Relaxed structures: Hf2ZrSe6

One point defect at a time was put into Hf2ZrSe6: Se vacancy (site 1 of 3); Hf-on-Zr antisite. The perfect cell has 36 atoms. Its lattice was held, and the atoms relaxed.

A neutral Se vacancy (site 1 of 3) in Hf2ZrSe6 (P-3m1), 36-atom cell, spin-polarized, relaxed in PBE+D3(BJ) (VASP):
{"group": "P3m1", "cell": {"a": 7.444, "c": 18.197}, "sites": [["Hf", "1b", "1/3", "2/3", 0.3322], ["Hf", "1b", "1/3", "2/3", 0.6667], ["Hf", "3d", 0.3332, 0.1666, 0.6668], ["Hf", "3d", 0.3409, 0.1705, 0.3344], ["Se", "1a", 0, 0, 0.5797], ["Se", "1a", 0, 0, 0.9114], ["Se", "1c", "2/3", "1/3", 0.088], ["Se", "1c", "2/3", "1/3", 0.4221], ["Se", "1c", "2/3", "1/3", 0.7535], ["Se", "3d", 0.0017, 0.5008, 0.9123], ["Se", "3d", 0.1651, 0.3303, 0.4185], ["Se", "3d", 0.1655, 0.331, 0.0892], ["Se", "3d", 0.1668, 0.3336, 0.7534], ["Se", "3d", 0.5, 0.0001, 0.5794], ["Se", "3d", 0.5015, 0.0031, 0.2456], ["Zr", "1b", "1/3", "2/3", 0.0016], ["Zr", "3d", 0.3333, 0.1667, 0.9999]]}
